Mg2Hg2Se3S (Fmm2)

This crystal was modelled from MgHgS2 (P-4m2; itself made from CdHgSe2 by substitution) by replacing 75% of the S by Se in an ordered pattern.

PBEsol: plane-wave DFT (VASP), gave the structure
G0W0@PBE: many-body GW (VASP), at the PBEsol geometry
PET-OMat-S+D3(BJ): machine-learned potential, relaxed for itself

Computing times, on virtual CPUs of a shared server
Method | k-points | One run
PBEsol (VASP) | 5×5×5 | not given
HSE06@PBE (GPAW) | 3×3×3 | 5.5 min on 2 CPUs
G0W0@PBE (VASP) | 2×2×2 | not given
PET-OMat-S+D3(BJ) | n/a | under 1 s on 1 CPU
One run is the wall time to compute the 8-atom cell from scratch, at fixed geometry with those k-points, plus any analysis of its bands, orbitals and charges, which differs between methods.

The G0W0@PBE gap is rough, as its k-mesh is coarse. Spin-orbit coupling is left out of the properties listed below, though the crystal holds Hg.

The crystal is orthorhombic (Fmm2). Its primitive cell in JSON:
{"lattice_angstrom": [[-4.2565, 4.2576, 0.0], [-4.2565, -4.2576, 0.0], [4.2565, 0.0, 5.8618]], "species": ["Mg", "Mg", "Se", "Se", "Se", "S", "Hg", "Hg"], "fractional": [[0.2635, 0.7441, 0.5076], [0.7441, 0.2635, 0.5076], [0.3815, 0.8815, 0.263], [0.8815, 0.3815, 0.263], [0.1168, 0.1168, 0.7336], [0.6189, 0.6189, 0.7378], [0.9913, 0.9913, 0.9937], [0.5024, 0.5024, 0.9937]]}

Property | Method and value
Band gap (eV) | PBEsol gives 0.65, G0W0@PBE gives 1.36
Volume per atom (Å³) | PBEsol gives 26.56, PET-OMat-S+D3(BJ) gives 26.64
Bulk modulus (GPa) | PBEsol gives 51, PET-OMat-S+D3(BJ) gives 50
Harmonic-mean electron mass (m_e) | PBEsol gives 0.087
Harmonic-mean hole mass (m_e) | PBEsol gives 0.21

In PBEsol the gap is direct in this ordered cell; the valence edge is mainly Se p.

At 0 K, PBEsol finds no imaginary vibration at the zone centre, though PET-OMat-S+D3(BJ) finds a vibration that is very soft or unstable.